Relaxed structures: FeNi3Al4

Biaxial strain was applied to FeNi3Al4 in the (100) plane. Positive strain is tensile. The atoms and the rest of the lattice relaxed, so that the only stress is the imposed one.

FeNi3Al4 (P4/mmm), relaxed in r2SCAN (our DFT code):
{"group": "P4/mmm", "cell": {"a": 2.863, "c": 11.385}, "sites": [["Al", "2h", 0.5, 0.5, 0.119], ["Al", "2h", 0.5, 0.5, 0.3746], ["Fe", "1a", 0, 0, 0], ["Ni", "1b", 0, 0, 0.5], ["Ni", "2g", 0, 0, 0.2487]]}

FeNi3Al4 (P4/mmm), relaxed in rev-vdW-DF2 (VASP):
{"group": "P4/mmm", "cell": {"a": 2.865, "c": 11.535}, "sites": [["Al", "2h", 0.5, 0.5, 0.1194], ["Al", "2h", 0.5, 0.5, 0.3745], ["Fe", "1a", 0, 0, 0], ["Ni", "1b", 0, 0, 0.5], ["Ni", "2g", 0, 0, 0.2481]]}

FeNi3Al4 (P4/mmm), relaxed in SCAN+rVV10 (VASP):
{"group": "P4/mmm", "cell": {"a": 2.854, "c": 11.256}, "sites": [["Al", "2h", 0.5, 0.5, 0.1196], ["Al", "2h", 0.5, 0.5, 0.3743], ["Fe", "1a", 0, 0, 0], ["Ni", "1b", 0, 0, 0.5], ["Ni", "2g", 0, 0, 0.2483]]}

FeNi3Al4 (P4/mmm), relaxed in HSE06 (our DFT code):
{"group": "P4/mmm", "cell": {"a": 2.904, "c": 11.022}, "sites": [["Al", "2h", 0.5, 0.5, 0.1188], ["Al", "2h", 0.5, 0.5, 0.3744], ["Fe", "1a", 0, 0, 0], ["Ni", "1b", 0, 0, 0.5], ["Ni", "2g", 0, 0, 0.2535]]}

FeNi3Al4 (P4/mmm), -2.4% biaxial strain in the (100) plane, relaxed in r2SCAN (our DFT code):
{"group": "Pmmm", "cell": {"a": 2.794, "b": 2.956, "c": 11.114}, "sites": [["Al", "2t", 0.5, 0.5, 0.1201], ["Al", "2t", 0.5, 0.5, 0.375], ["Fe", "1a", 0, 0, 0], ["Ni", "1c", 0, 0, 0.5], ["Ni", "2q", 0, 0, 0.2509]]}

FeNi3Al4 (P4/mmm), -2.4% biaxial strain in the (100) plane, relaxed in PBEsol (our DFT code):
{"group": "Pmmm", "cell": {"a": 2.781, "b": 2.94, "c": 11.2}, "sites": [["Al", "2t", 0.5, 0.5, 0.1208], ["Al", "2t", 0.5, 0.5, 0.375], ["Fe", "1a", 0, 0, 0], ["Ni", "1c", 0, 0, 0.5], ["Ni", "2q", 0, 0, 0.2497]]}

FeNi3Al4 (P4/mmm), -2.4% biaxial strain in the (100) plane, relaxed in rev-vdW-DF2 (VASP):
{"group": "Pmmm", "cell": {"a": 2.796, "b": 2.954, "c": 11.26}, "sites": [["Al", "2t", 0.5, 0.5, 0.1205], ["Al", "2t", 0.5, 0.5, 0.375], ["Fe", "1a", 0, 0, 0], ["Ni", "1c", 0, 0, 0.5], ["Ni", "2q", 0, 0, 0.2496]]}

FeNi3Al4 (P4/mmm), -2.4% biaxial strain in the (100) plane, relaxed in SCAN+rVV10 (VASP):
{"group": "Pmmm", "cell": {"a": 2.787, "b": 2.944, "c": 10.987}, "sites": [["Al", "2t", 0.5, 0.5, 0.1208], ["Al", "2t", 0.5, 0.5, 0.3751], ["Fe", "1a", 0, 0, 0], ["Ni", "1c", 0, 0, 0.5], ["Ni", "2q", 0, 0, 0.2524]]}

FeNi3Al4 (P4/mmm), -2.4% biaxial strain in the (100) plane, relaxed in HSE06 (our DFT code):
{"group": "Pmmm", "cell": {"a": 2.834, "b": 2.98, "c": 10.759}, "sites": [["Al", "2t", 0.5, 0.5, 0.1196], ["Al", "2t", 0.5, 0.5, 0.375], ["Fe", "1a", 0, 0, 0], ["Ni", "1c", 0, 0, 0.5], ["Ni", "2q", 0, 0, 0.2535]]}

FeNi3Al4 (P4/mmm), -1.2% biaxial strain in the (100) plane, relaxed in r2SCAN (our DFT code):
{"group": "Pmmm", "cell": {"a": 2.828, "b": 2.907, "c": 11.251}, "sites": [["Al", "2t", 0.5, 0.5, 0.1195], ["Al", "2t", 0.5, 0.5, 0.3748], ["Fe", "1a", 0, 0, 0], ["Ni", "1c", 0, 0, 0.5], ["Ni", "2q", 0, 0, 0.2497]]}

FeNi3Al4 (P4/mmm), -1.2% biaxial strain in the (100) plane, relaxed in PBEsol (our DFT code):
{"group": "Pmmm", "cell": {"a": 2.815, "b": 2.892, "c": 11.338}, "sites": [["Al", "2t", 0.5, 0.5, 0.1202], ["Al", "2t", 0.5, 0.5, 0.3748], ["Fe", "1a", 0, 0, 0], ["Ni", "1c", 0, 0, 0.5], ["Ni", "2q", 0, 0, 0.2489]]}

FeNi3Al4 (P4/mmm), -1.2% biaxial strain in the (100) plane, relaxed in rev-vdW-DF2 (VASP):
{"group": "Pmmm", "cell": {"a": 2.83, "b": 2.906, "c": 11.398}, "sites": [["Al", "2t", 0.5, 0.5, 0.1199], ["Al", "2t", 0.5, 0.5, 0.3748], ["Fe", "1a", 0, 0, 0], ["Ni", "1c", 0, 0, 0.5], ["Ni", "2q", 0, 0, 0.2488]]}

FeNi3Al4 (P4/mmm), -1.2% biaxial strain in the (100) plane, relaxed in SCAN+rVV10 (VASP):
{"group": "Pmmm", "cell": {"a": 2.821, "b": 2.898, "c": 11.122}, "sites": [["Al", "2t", 0.5, 0.5, 0.1201], ["Al", "2t", 0.5, 0.5, 0.3746], ["Fe", "1a", 0, 0, 0], ["Ni", "1c", 0, 0, 0.5], ["Ni", "2q", 0, 0, 0.2497]]}

FeNi3Al4 (P4/mmm), -1.2% biaxial strain in the (100) plane, relaxed in HSE06 (our DFT code):
{"group": "Pmmm", "cell": {"a": 2.869, "b": 2.946, "c": 10.891}, "sites": [["Al", "2t", 0.5, 0.5, 0.1192], ["Al", "2t", 0.5, 0.5, 0.3748], ["Fe", "1a", 0, 0, 0], ["Ni", "1c", 0, 0, 0.5], ["Ni", "2q", 0, 0, 0.2535]]}

FeNi3Al4 (P4/mmm), +1.2% biaxial strain in the (100) plane, relaxed in r2SCAN (our DFT code):
{"group": "Pmmm", "cell": {"a": 2.83, "b": 2.897, "c": 11.524}, "sites": [["Al", "2t", 0.5, 0.5, 0.1188], ["Al", "2t", 0.5, 0.5, 0.3745], ["Fe", "1a", 0, 0, 0], ["Ni", "1c", 0, 0, 0.5], ["Ni", "2q", 0, 0, 0.2481]]}

FeNi3Al4 (P4/mmm), +1.2% biaxial strain in the (100) plane, relaxed in PBEsol (our DFT code):
{"group": "Pmmm", "cell": {"a": 2.817, "b": 2.883, "c": 11.613}, "sites": [["Al", "2t", 0.5, 0.5, 0.1197], ["Al", "2t", 0.5, 0.5, 0.3745], ["Fe", "1a", 0, 0, 0], ["Ni", "1c", 0, 0, 0.5], ["Ni", "2q", 0, 0, 0.2479]]}

FeNi3Al4 (P4/mmm), +1.2% biaxial strain in the (100) plane, relaxed in rev-vdW-DF2 (VASP):
{"group": "Pmmm", "cell": {"a": 2.833, "b": 2.899, "c": 11.675}, "sites": [["Al", "2t", 0.5, 0.5, 0.1192], ["Al", "2t", 0.5, 0.5, 0.3745], ["Fe", "1a", 0, 0, 0], ["Ni", "1c", 0, 0, 0.5], ["Ni", "2q", 0, 0, 0.2478]]}

FeNi3Al4 (P4/mmm), +1.2% biaxial strain in the (100) plane, relaxed in SCAN+rVV10 (VASP):
{"group": "Pmmm", "cell": {"a": 2.821, "b": 2.89, "c": 11.392}, "sites": [["Al", "2t", 0.5, 0.5, 0.1198], ["Al", "2t", 0.5, 0.5, 0.3747], ["Fe", "1a", 0, 0, 0], ["Ni", "1c", 0, 0, 0.5], ["Ni", "2q", 0, 0, 0.2494]]}

FeNi3Al4 (P4/mmm), +1.2% biaxial strain in the (100) plane, relaxed in HSE06 (our DFT code):
{"group": "Pmmm", "cell": {"a": 2.872, "b": 2.939, "c": 11.156}, "sites": [["Al", "2t", 0.5, 0.5, 0.1185], ["Al", "2t", 0.5, 0.5, 0.3747], ["Fe", "1a", 0, 0, 0], ["Ni", "1c", 0, 0, 0.5], ["Ni", "2q", 0, 0, 0.2532]]}

FeNi3Al4 (P4/mmm), +2.4% biaxial strain in the (100) plane, relaxed in r2SCAN (our DFT code):
{"group": "Pmmm", "cell": {"a": 2.799, "b": 2.931, "c": 11.661}, "sites": [["Al", "2t", 0.5, 0.5, 0.1186], ["Al", "2t", 0.5, 0.5, 0.3744], ["Fe", "1a", 0, 0, 0], ["Ni", "1c", 0, 0, 0.5], ["Ni", "2q", 0, 0, 0.2476]]}

FeNi3Al4 (P4/mmm), +2.4% biaxial strain in the (100) plane, relaxed in PBEsol (our DFT code):
{"group": "Pmmm", "cell": {"a": 2.785, "b": 2.918, "c": 11.751}, "sites": [["Al", "2t", 0.5, 0.5, 0.1195], ["Al", "2t", 0.5, 0.5, 0.3745], ["Fe", "1a", 0, 0, 0], ["Ni", "1c", 0, 0, 0.5], ["Ni", "2q", 0, 0, 0.2477]]}

FeNi3Al4 (P4/mmm), +2.4% biaxial strain in the (100) plane, relaxed in rev-vdW-DF2 (VASP):
{"group": "Pmmm", "cell": {"a": 2.802, "b": 2.934, "c": 11.814}, "sites": [["Al", "2t", 0.5, 0.5, 0.1191], ["Al", "2t", 0.5, 0.5, 0.3744], ["Fe", "1a", 0, 0, 0], ["Ni", "1c", 0, 0, 0.5], ["Ni", "2q", 0, 0, 0.2475]]}

FeNi3Al4 (P4/mmm), +2.4% biaxial strain in the (100) plane, relaxed in SCAN+rVV10 (VASP):
{"group": "Pmmm", "cell": {"a": 2.792, "b": 2.924, "c": 11.528}, "sites": [["Al", "2t", 0.5, 0.5, 0.1196], ["Al", "2t", 0.5, 0.5, 0.3747], ["Fe", "1a", 0, 0, 0], ["Ni", "1c", 0, 0, 0.5], ["Ni", "2q", 0, 0, 0.2492]]}

FeNi3Al4 (P4/mmm), +2.4% biaxial strain in the (100) plane, relaxed in HSE06 (our DFT code):
{"group": "Pmmm", "cell": {"a": 2.844, "b": 2.974, "c": 11.288}, "sites": [["Al", "2t", 0.5, 0.5, 0.1183], ["Al", "2t", 0.5, 0.5, 0.3751], ["Fe", "1a", 0, 0, 0], ["Ni", "1c", 0, 0, 0.5], ["Ni", "2q", 0, 0, 0.2531]]}

FeNi3Al4 (P4/mmm), +2.4% biaxial strain in the (100) plane, other dimensions held, relaxed in r2SCAN (our DFT code):
{"group": "Pmmm", "cell": {"a": 2.863, "b": 2.931, "c": 11.661}, "sites": [["Al", "2t", 0.5, 0.5, 0.1183], ["Al", "2t", 0.5, 0.5, 0.3745], ["Fe", "1a", 0, 0, 0], ["Ni", "1c", 0, 0, 0.5], ["Ni", "2q", 0, 0, 0.2479]]}

FeNi3Al4 (P4/mmm), +2.4% biaxial strain in the (100) plane, other dimensions held, relaxed in PBEsol (our DFT code):
{"group": "Pmmm", "cell": {"a": 2.849, "b": 2.918, "c": 11.751}, "sites": [["Al", "2t", 0.5, 0.5, 0.1192], ["Al", "2t", 0.5, 0.5, 0.3745], ["Fe", "1a", 0, 0, 0], ["Ni", "1c", 0, 0, 0.5], ["Ni", "2q", 0, 0, 0.2478]]}

FeNi3Al4 (P4/mmm), +2.4% biaxial strain in the (100) plane, other dimensions held, relaxed in rev-vdW-DF2 (VASP):
{"group": "Pmmm", "cell": {"a": 2.865, "b": 2.934, "c": 11.814}, "sites": [["Al", "2t", 0.5, 0.5, 0.1187], ["Al", "2t", 0.5, 0.5, 0.3744], ["Fe", "1a", 0, 0, 0], ["Ni", "1c", 0, 0, 0.5], ["Ni", "2q", 0, 0, 0.2476]]}

FeNi3Al4 (P4/mmm), +2.4% biaxial strain in the (100) plane, other dimensions held, relaxed in SCAN+rVV10 (VASP):
{"group": "Pmmm", "cell": {"a": 2.855, "b": 2.924, "c": 11.528}, "sites": [["Al", "2t", 0.5, 0.5, 0.1194], ["Al", "2t", 0.5, 0.5, 0.3747], ["Fe", "1a", 0, 0, 0], ["Ni", "1c", 0, 0, 0.5], ["Ni", "2q", 0, 0, 0.2496]]}

FeNi3Al4 (P4/mmm), +2.4% biaxial strain in the (100) plane, other dimensions held, relaxed in HSE06 (our DFT code):
{"group": "Pmmm", "cell": {"a": 2.904, "b": 2.974, "c": 11.288}, "sites": [["Al", "2t", 0.5, 0.5, 0.118], ["Al", "2t", 0.5, 0.5, 0.3747], ["Fe", "1a", 0, 0, 0], ["Ni", "1c", 0, 0, 0.5], ["Ni", "2q", 0, 0, 0.2534]]}
